Relaxed structures: MoSi2

In MoSi2, one Mo atom in 9 was replaced by Nb, Ta or W. All runs used one cell of 27 atoms, in which the atoms and the lattice relaxed.

Nb substituting for Mo in MoSi2 (P6222), 1 in 9, relaxed in PBE (VASP):
27
Lattice="-6.9731 4.0163 -0.0002 -6.9731 -4.0163 -0.0002 4.6489 0 6.5855" pbc="T T T"
Si -5.83 -3.358 1.094
Mo -8.141 -2.018 1.096
Mo -3.49 -2.01 1.084
Si -10.445 -0.659 1.096
Si -5.776 -0.659 1.089
Si -1.138 -0.652 1.098
Si -8.173 0.66 1.091
Si -3.502 0.654 1.098
Mo -5.803 2.02 1.094
Si -9.306 -1.318 3.3
Si -4.64 -1.318 3.285
Si 0 -1.309 3.293
Nb -6.973 -0.001 3.293
Mo -2.321 0 3.293
Mo 2.321 0 3.293
Si -9.305 1.317 3.284
Si -4.641 1.317 3.302
Si 0 1.307 3.293
Si -3.471 -3.362 5.487
Mo -5.805 -2.018 5.489
Mo -1.17 -1.996 5.491
Si -8.17 -0.659 5.496
Si -3.501 -0.659 5.489
Si 1.138 -0.652 5.488
Si -5.773 0.66 5.494
Si -1.143 0.659 5.491
Mo -3.483 2.006 5.502

Ta substituting for Mo in MoSi2 (P6222), 1 in 9, relaxed in PBE (VASP):
27
Lattice="-6.9721 4.0159 -0.0001 -6.9721 -4.0159 -0.0001 4.6482 0 6.5882" pbc="T T T"
Si -5.828 -3.358 1.093
Mo -8.139 -2.018 1.098
Mo -3.49 -2.01 1.083
Si -10.444 -0.66 1.097
Si -5.77 -0.661 1.089
Si -1.138 -0.651 1.098
Si -8.177 0.661 1.091
Si -3.501 0.654 1.099
Mo -5.802 2.02 1.096
Si -9.305 -1.319 3.303
Si -4.639 -1.319 3.285
Si 0 -1.307 3.294
Ta -6.972 -0.001 3.294
Mo -2.32 0 3.294
Mo 2.32 0 3.294
Si -9.304 1.319 3.283
Si -4.64 1.319 3.304
Si 0 1.305 3.294
Si -3.471 -3.362 5.489
Mo -5.805 -2.018 5.49
Mo -1.17 -1.996 5.492
Si -8.174 -0.661 5.499
Si -3.5 -0.66 5.491
Si 1.139 -0.651 5.49
Si -5.767 0.661 5.497
Si -1.144 0.658 5.495
Mo -3.482 2.006 5.505

W substituting for Mo in MoSi2 (P6222), 1 in 9, relaxed in PBE (VASP):
27
Lattice="-6.9211 3.9948 0 -6.9211 -3.9948 0 4.6141 0 6.6155" pbc="T T T"
Si -5.787 -3.341 1.101
Mo -8.076 -1.999 1.103
Mo -3.461 -1.997 1.101
Si -10.364 -0.656 1.102
Si -5.742 -0.656 1.1
Si -1.135 -0.653 1.102
Si -8.1 0.655 1.1
Si -3.478 0.656 1.102
Mo -5.766 1.999 1.102
Si -9.229 -1.312 3.309
Si -4.613 -1.312 3.306
Si 0 -1.311 3.308
W -6.921 0.001 3.308
Mo -2.305 0 3.309
Mo 2.305 0 3.307
Si -9.229 1.312 3.306
Si -4.613 1.312 3.309
Si 0 1.31 3.308
Si -3.443 -3.339 5.513
Mo -5.766 -1.999 5.512
Mo -1.155 -1.996 5.514
Si -8.1 -0.656 5.516
Si -3.478 -0.656 5.514
Si 1.135 -0.653 5.513
Si -5.742 0.655 5.516
Si -1.134 0.654 5.514
Mo -3.46 1.997 5.514
